Relaxed structures: FePd2Ni5

In FePd2Ni5 at 1.5 GPa, every Ni atom was replaced by Mn, Co or Pt. Each began in the structure of FePd2Ni5, and the atoms and the lattice relaxed at 1.5 GPa within its symmetry.

FePd2Ni5 (I4/mmm), at 1.5 GPa, spin-polarized, relaxed in LDA (Quantum ESPRESSO):
{"group": "I4/mmm", "cell": {"a": 3.603, "c": 13.793}, "sites": [["Fe", "2a", 0, 0, 0], ["Ni", "2b", 0, 0, 0.5], ["Ni", "8g", 0, 0.5, 0.1153], ["Pd", "4e", 0, 0, 0.2517]]}

FePd2Ni5 (I4/mmm), at 1.5 GPa, spin-polarized, relaxed in BEEF-vdW (VASP):
{"group": "I4/mmm", "cell": {"a": 3.719, "c": 14.234}, "sites": [["Fe", "2a", 0, 0, 0], ["Ni", "2b", 0, 0, 0.5], ["Ni", "8g", 0, 0.5, 0.1152], ["Pd", "4e", 0, 0, 0.2517]]}

FePd2Mn5 (I4/mmm), at 1.5 GPa, spin-polarized, relaxed in PBEsol (VASP) (doubtful):
{"group": "I4/mmm", "cell": {"a": 3.632, "c": 14.239}, "sites": [["Fe", "2a", 0, 0, 0], ["Mn", "2b", 0, 0, 0.5], ["Mn", "8g", 0, 0.5, 0.114], ["Pd", "4e", 0, 0, 0.249]]}

FePd2Co5 (I4/mmm), at 1.5 GPa, spin-polarized, relaxed in PBEsol (VASP) (doubtful):
{"group": "I4/mmm", "cell": {"a": 3.636, "c": 14.007}, "sites": [["Co", "2b", 0, 0, 0.5], ["Co", "8g", 0, 0.5, 0.1158], ["Fe", "2a", 0, 0, 0], ["Pd", "4e", 0, 0, 0.2502]]}

FePd2Pt5 (I4/mmm), at 1.5 GPa, spin-polarized, relaxed in PBEsol (VASP):
{"group": "I4/mmm", "cell": {"a": 3.871, "c": 15.428}, "sites": [["Fe", "2a", 0, 0, 0], ["Pd", "4e", 0, 0, 0.2522], ["Pt", "2b", 0, 0, 0.5], ["Pt", "8g", 0, 0.5, 0.121]]}

FePd2Pt5 (I4/mmm), at 1.5 GPa, spin-polarized, relaxed in LDA (Quantum ESPRESSO):
{"group": "I4/mmm", "cell": {"a": 3.841, "c": 15.319}, "sites": [["Fe", "2a", 0, 0, 0], ["Pd", "4e", 0, 0, 0.2522], ["Pt", "2b", 0, 0, 0.5], ["Pt", "8g", 0, 0.5, 0.1209]]}

FePd2Pt5 (I4/mmm), at 1.5 GPa, spin-polarized, relaxed in BEEF-vdW (VASP):
{"group": "I4/mmm", "cell": {"a": 3.949, "c": 15.78}, "sites": [["Fe", "2a", 0, 0, 0], ["Pd", "4e", 0, 0, 0.252], ["Pt", "2b", 0, 0, 0.5], ["Pt", "8g", 0, 0.5, 0.1203]]}
